Relaxed structures: K3SiTe3

In K3SiTe3, one Si atom in 4 was replaced by B, As or Sb. All runs used one cell of 28 atoms, in which the atoms and the lattice relaxed.

K3SiTe3 (C2/m), relaxed in r2SCAN:
{"group": "C2/m", "cell": {"a": 9.688, "b": 13.775, "c": 8.915, "beta": 117.19}, "sites": [["K", "4e", 0.25, 0.25, 0], ["K", "4h", 0, 0.1595, 0.5], ["K", "4i", 0.2079, 0.5, 0.6762], ["Si", "4i", 0.107, 0.5, 0.139], ["Te", "4i", 0.1386, 0, 0.8772], ["Te", "8j", 0.0965, 0.3507, 0.2968]]}

K3SiTe3 (C2/m), relaxed in r2SCAN+D4:
{"group": "C2/m", "cell": {"a": 9.632, "b": 13.673, "c": 8.864, "beta": 117.08}, "sites": [["K", "4e", 0.25, 0.25, 0], ["K", "4h", 0, 0.1589, 0.5], ["K", "4i", 0.2081, 0.5, 0.6758], ["Si", "4i", 0.1074, 0.5, 0.1393], ["Te", "4i", 0.1371, 0, 0.8775], ["Te", "8j", 0.0967, 0.3497, 0.2975]]}

K3SiTe3 (C2/m), relaxed in HSEsol:
{"group": "C2/m", "cell": {"a": 9.585, "b": 13.622, "c": 8.793, "beta": 117.12}, "sites": [["K", "4e", 0.25, 0.25, 0], ["K", "4h", 0, 0.1586, 0.5], ["K", "4i", 0.2068, 0.5, 0.6751], ["Si", "4i", 0.1076, 0.5, 0.1392], ["Te", "4i", 0.1386, 0, 0.8792], ["Te", "8j", 0.0977, 0.3502, 0.2977]]}

B substituting for Si in K3SiTe3 (C2/m), 1 in 4, spin-polarized, relaxed in r2SCAN:
28
Lattice="-9.7032 0 0.055 0.6965 -6.806 7.9031 0.6965 6.806 7.9031" pbc="T T T"
Te -1.875 0 0.945
Si -4.402 0 1.116
K -8.161 0 2.482
K -1.98 -2.154 3.974
K -1.98 2.154 3.974
K -5.331 0 5.475
Te -3.904 -4.747 5.557
Te -3.904 4.747 5.557
Te -8.604 -1.635 5.679
Te -8.604 1.635 5.679
Te -2.081 0 6.971
B 0.205 0 6.985
K -6.58 -3.371 7.943
K -6.58 3.371 7.943
K -1.884 -3.378 7.994
K -1.884 3.378 7.994
Si -8.646 0 8.904
Te -6.082 0 8.945
Te 0.365 -2.048 10.205
Te 0.365 2.048 10.205
Te -4.432 -4.76 10.301
Te -4.432 4.76 10.301
K -2.745 0 10.43
K -6.302 -2.2 11.885
K -6.302 2.2 11.885
K -0.156 0 13.195
Si -3.944 0 14.712
Te -6.484 0 14.82

B substituting for Si in K3SiTe3 (C2/m), 1 in 4, spin-polarized, relaxed in PBEsol:
28
Lattice="-9.4996 0 -0.0531 0.7693 -6.7852 7.7767 0.7693 6.7852 7.7767" pbc="T T T"
Te -1.762 0 0.875
Si -4.283 0 1.064
Te -4.99 -2.048 2.344
Te -4.99 2.048 2.344
K -7.968 0 2.507
K -1.884 -2.142 3.845
K -1.884 2.142 3.845
K -5.249 0 5.303
Te -8.414 -1.823 5.546
Te -8.414 1.823 5.546
B 0.356 0 6.739
Te -1.927 0 6.8
K -6.348 -3.397 7.772
K -1.657 -3.405 7.755
K -6.348 3.397 7.772
K -1.657 3.405 7.755
Si -8.368 0 8.57
Te -5.812 0 8.696
Te 0.44 -2.013 10.02
Te 0.44 2.013 10.02
K -2.6 0 10.218
K -6.09 -2.19 11.674
K -6.09 2.19 11.674
K -0.016 0 12.946
Te -2.993 -2.053 13.171
Te -2.993 2.053 13.171
Si -3.714 0 14.433
Te -6.241 0 14.598

B substituting for Si in K3SiTe3 (C2/m), 1 in 4, spin-polarized, relaxed in r2SCAN+D4:
28
Lattice="-9.6471 0 0.0415 0.7033 -6.7558 7.8698 0.7033 6.7558 7.8698" pbc="T T T"
Te -1.847 0 0.932
Si -4.373 0 1.106
K -8.117 0 2.458
K -1.966 -2.128 3.956
K -1.966 2.128 3.956
K -5.295 0 5.436
Te -3.873 -4.698 5.523
Te -3.873 4.698 5.523
Te -8.545 -1.633 5.637
Te -8.545 1.633 5.637
Te -2.077 0 6.943
B 0.207 0 6.958
K -1.847 -3.353 7.949
K -6.531 -3.347 7.899
K -6.531 3.347 7.899
K -1.847 3.353 7.949
Si -8.581 0 8.86
Te -6.019 0 8.895
Te 0.377 -2.047 10.17
Te 0.377 2.047 10.17
Te -4.392 -4.711 10.255
Te -4.392 4.711 10.255
K -2.72 0 10.387
K -6.254 -2.186 11.831
K -6.254 2.186 11.831
K -0.136 0 13.132
Si -3.904 0 14.641
Te -6.442 0 14.748

B substituting for Si in K3SiTe3 (C2/m), 1 in 4, spin-polarized, relaxed in HSE06:
28
Lattice="-9.7505 0 0.0708 0.6871 -6.8392 7.904 0.6871 6.8392 7.904" pbc="T T T"
Te -1.908 0 0.94
Si -4.423 0 1.121
Te -5.139 -2.042 2.404
Te -5.139 2.042 2.404
K -8.18 0 2.499
K -1.984 -2.159 3.977
K -1.984 2.159 3.977
K -5.369 0 5.488
Te -3.95 -4.785 5.57
Te -3.95 4.785 5.57
Te -8.657 -1.615 5.706
Te -8.657 1.615 5.706
Te -2.077 0 6.976
B 0.195 0 6.986
K -6.625 -3.387 7.958
K -1.923 -3.392 8.012
K -6.625 3.387 7.958
K -1.923 3.392 8.012
Si -8.711 0 8.916
Te -6.157 0 8.951
Te 0.357 -2.041 10.2
Te 0.357 2.041 10.2
K -2.769 0 10.43
K -6.353 -2.189 11.887
K -6.353 2.189 11.887
K -0.194 0 13.196
Si -3.99 0 14.727
Te -6.517 0 14.842

B substituting for Si in K3SiTe3 (C2/m), 1 in 4, spin-polarized, relaxed in HSEsol:
28
Lattice="-9.6065 0 0.0483 0.6945 -6.7295 7.8071 0.6945 6.7295 7.8071" pbc="T T T"
Te -1.848 0 0.913
Si -4.35 0 1.101
K -8.059 0 2.45
K -1.944 -2.118 3.924
K -1.944 2.118 3.924
K -5.268 0 5.4
Te -3.877 -4.685 5.478
Te -3.877 4.685 5.478
Te -8.508 -1.602 5.604
Te -8.508 1.602 5.604
Te -2.058 0 6.892
B 0.197 0 6.897
K -6.508 -3.334 7.845
K -6.508 3.334 7.845
K -1.865 -3.338 7.897
K -1.865 3.338 7.897
Si -8.559 0 8.792
Te -6.021 0 8.822
Te 0.367 -2.029 10.087
Te 0.367 2.029 10.087
Te -4.364 -4.697 10.182
Te -4.364 4.697 10.182
K -2.717 0 10.304
K -6.241 -2.162 11.735
K -6.241 2.162 11.735
K -0.16 0 13.022
Si -3.903 0 14.529
Te -6.417 0 14.648

As substituting for Si in K3SiTe3 (C2/m), 1 in 4, relaxed in r2SCAN:
28
Lattice="-9.7267 0 -0.0251 0.7636 -6.8995 7.9475 0.7636 6.8995 7.9475" pbc="T T T"
Te -1.869 0 1.01
Si -4.401 0 1.095
K -8.273 0 2.52
K -2.145 -2.174 4.001
K -2.145 2.174 4.001
K -5.754 0 5.298
Te -8.763 -2.221 5.447
Te -8.763 2.221 5.447
Te -3.766 -4.847 5.598
Te -3.766 4.847 5.598
As 0.268 0 6.835
Te -2.409 0 7.056
K -6.544 -3.447 7.874
K -6.544 3.447 7.874
K -1.64 -3.438 7.968
K -1.64 3.438 7.968
Te -5.922 0 8.836
Si -8.447 0 9.142
Te -4.419 -4.845 10.267
Te -4.419 4.845 10.267
Te 0.565 -2.087 10.377
Te 0.565 2.087 10.377
K -2.487 0 10.572
K -6.037 -2.156 11.861
K -6.037 2.156 11.861
K 0.089 0 13.377
Si -3.78 0 14.777
Te -6.309 0 14.875

As substituting for Si in K3SiTe3 (C2/m), 1 in 4, relaxed in PBEsol:
28
Lattice="-9.5814 0 -0.0688 0.7882 -6.8107 7.8488 0.7882 6.8107 7.8488" pbc="T T T"
Te -1.802 0 0.966
Si -4.327 0 1.064
K -8.144 0 2.457
K -2.121 -2.109 3.939
K -2.121 2.109 3.939
K -5.675 0 5.18
Te -8.636 -2.212 5.299
Te -8.636 2.212 5.299
Te -3.669 -4.763 5.498
Te -3.669 4.763 5.498
As 0.286 0 6.746
Te -2.384 0 6.997
K -6.421 -3.394 7.733
K -6.421 3.394 7.733
K -1.577 -3.388 7.871
K -1.577 3.388 7.871
Te -5.731 0 8.654
Si -8.26 0 8.989
Te -4.325 -4.761 10.127
Te -4.325 4.761 10.127
Te 0.631 -2.092 10.283
Te 0.631 2.092 10.283
K -2.362 0 10.448
K -5.869 -2.092 11.683
K -5.869 2.092 11.683
K 0.152 0 13.196
Si -3.664 0 14.566
Te -6.186 0 14.677

As substituting for Si in K3SiTe3 (C2/m), 1 in 4, relaxed in r2SCAN+D4:
28
Lattice="-9.6663 0 -0.0373 0.7689 -6.8502 7.9132 0.7689 6.8502 7.9132" pbc="T T T"
Te -1.839 0 0.999
Si -4.369 0 1.086
K -8.22 0 2.503
K -2.128 -2.148 3.978
K -2.128 2.148 3.978
K -5.711 0 5.262
Te -8.702 -2.217 5.41
Te -8.702 2.217 5.41
Te -3.733 -4.799 5.565
Te -3.733 4.799 5.565
As 0.271 0 6.807
Te -2.409 0 7.025
K -6.49 -3.419 7.829
K -6.49 3.419 7.829
K -1.623 -3.411 7.934
K -1.623 3.411 7.934
Te -5.852 0 8.785
Si -8.377 0 9.09
Te -4.381 -4.797 10.22
Te -4.381 4.797 10.22
Te 0.574 -2.086 10.334
Te 0.574 2.086 10.334
K -2.461 0 10.525
K -5.983 -2.128 11.801
K -5.983 2.128 11.801
K 0.108 0 13.313
Si -3.741 0 14.705
Te -6.267 0 14.804

As substituting for Si in K3SiTe3 (C2/m), 1 in 4, relaxed in HSE06:
28
Lattice="-9.7682 0 -0.0154 0.7589 -6.9411 7.9461 0.7589 6.9411 7.9461" pbc="T T T"
Te -1.897 0 1.004
Si -4.418 0 1.097
K -8.296 0 2.531
K -2.149 -2.186 4.005
K -2.149 2.186 4.005
K -5.775 0 5.305
Te -8.803 -2.212 5.473
Te -8.803 2.212 5.473
Te -3.804 -4.895 5.603
Te -3.804 4.895 5.603
As 0.252 0 6.829
Te -2.411 0 7.059
K -6.572 -3.472 7.885
K -6.572 3.472 7.885
K -1.664 -3.463 7.965
K -1.664 3.463 7.965
Te -5.984 0 8.849
Si -8.495 0 9.131
Te -4.43 -4.893 10.27
Te -4.43 4.893 10.27
Te 0.558 -2.077 10.355
Te 0.558 2.077 10.355
K -2.505 0 10.573
K -6.087 -2.168 11.869
K -6.087 2.168 11.869
K 0.065 0 13.373
Si -3.811 0 14.784
Te -6.328 0 14.891

Sb substituting for Si in K3SiTe3 (C2/m), 1 in 4, relaxed in r2SCAN:
28
Lattice="-9.7585 0 -0.0141 0.7569 -6.9423 8.0113 0.7569 6.9423 8.0113" pbc="T T T"
Te -1.886 0 1.044
Si -4.419 0 1.105
K -8.315 0 2.516
K -2.204 -2.194 4.041
K -2.204 2.194 4.041
K -5.808 0 5.323
Te -8.809 -2.364 5.389
Te -8.809 2.364 5.389
Te -3.757 -4.893 5.669
Te -3.757 4.893 5.669
Sb 0.268 0 6.859
Te -2.562 0 7.1
K -6.583 -3.463 7.924
K -6.583 3.463 7.924
K -1.658 -3.462 8.058
K -1.658 3.462 8.058
Te -5.946 0 8.943
Si -8.459 0 9.354
Te -4.465 -4.889 10.332
Te -4.465 4.889 10.332
Te 0.577 -2.109 10.531
Te 0.577 2.109 10.531
K -2.463 0 10.669
K -6.012 -2.143 11.947
K -6.012 2.143 11.947
K 0.105 0 13.523
Si -3.795 0 14.907
Te -6.321 0 14.994

Sb substituting for Si in K3SiTe3 (C2/m), 1 in 4, relaxed in PBEsol:
28
Lattice="-9.6226 0 -0.0551 0.7802 -6.8464 7.9034 0.7802 6.8464 7.9034" pbc="T T T"
Te -1.829 0 1.006
Si -4.355 0 1.075
K -8.203 0 2.45
K -2.195 -2.12 3.977
K -2.195 2.12 3.977
Te -8.707 -2.357 5.218
K -5.735 0 5.198
Te -8.707 2.357 5.218
Te -3.66 -4.803 5.563
Te -3.66 4.803 5.563
Sb 0.301 0 6.765
Te -2.52 0 7.035
K -6.484 -3.405 7.775
K -6.484 3.405 7.775
K -1.59 -3.407 7.952
K -1.59 3.407 7.952
Te -5.776 0 8.747
Si -8.287 0 9.206
Te -4.386 -4.798 10.179
Te -4.386 4.798 10.179
Te 0.655 -2.12 10.443
Te 0.655 2.12 10.443
K -2.33 0 10.532
K -5.841 -2.077 11.756
K -5.841 2.077 11.756
K 0.167 0 13.335
Si -3.684 0 14.678
Te -6.204 0 14.774

Sb substituting for Si in K3SiTe3 (C2/m), 1 in 4, relaxed in r2SCAN+D4:
28
Lattice="-9.7053 0 -0.0231 0.7603 -6.8899 7.9731 0.7603 6.8899 7.9731" pbc="T T T"
Te -1.861 0 1.037
Si -4.392 0 1.098
K -8.269 0 2.5
K -2.19 -2.166 4.02
K -2.19 2.166 4.02
K -5.773 0 5.287
Te -8.757 -2.362 5.351
Te -8.757 2.362 5.351
Te -3.73 -4.841 5.633
Te -3.73 4.841 5.633
Sb 0.273 0 6.826
Te -2.553 0 7.066
K -6.544 -3.436 7.879
K -6.544 3.436 7.879
K -1.639 -3.435 8.02
K -1.639 3.435 8.02
Te -5.892 0 8.889
Si -8.403 0 9.304
Te -4.433 -4.837 10.283
Te -4.433 4.837 10.283
Te 0.584 -2.108 10.485
Te 0.584 2.108 10.485
K -2.442 0 10.616
K -5.962 -2.114 11.879
K -5.962 2.114 11.879
K 0.117 0 13.456
Si -3.762 0 14.828
Te -6.287 0 14.916

Sb substituting for Si in K3SiTe3 (C2/m), 1 in 4, relaxed in HSE06:
28
Lattice="-9.8098 0 -0.0054 0.7538 -6.9774 8.0022 0.7538 6.9774 8.0022" pbc="T T T"
Te -1.919 0 1.039
Si -4.44 0 1.106
K -8.347 0 2.523
K -2.212 -2.204 4.041
K -2.212 2.204 4.041
K -5.832 0 5.324
Te -8.862 -2.361 5.407
Te -8.862 2.361 5.407
Te -3.798 -4.935 5.666
Te -3.798 4.935 5.666
Sb 0.243 0 6.844
Te -2.575 0 7.102
K -6.619 -3.486 7.928
K -6.619 3.486 7.928
K -1.686 -3.487 8.047
K -1.686 3.487 8.047
Te -6.01 0 8.944
Si -8.509 0 9.328
Te -4.479 -4.93 10.326
Te -4.479 4.93 10.326
Te 0.579 -2.099 10.497
Te 0.579 2.099 10.497
K -2.477 0 10.663
K -6.065 -2.154 11.944
K -6.065 2.154 11.944
K 0.085 0 13.508
Si -3.826 0 14.898
Te -6.341 0 14.994
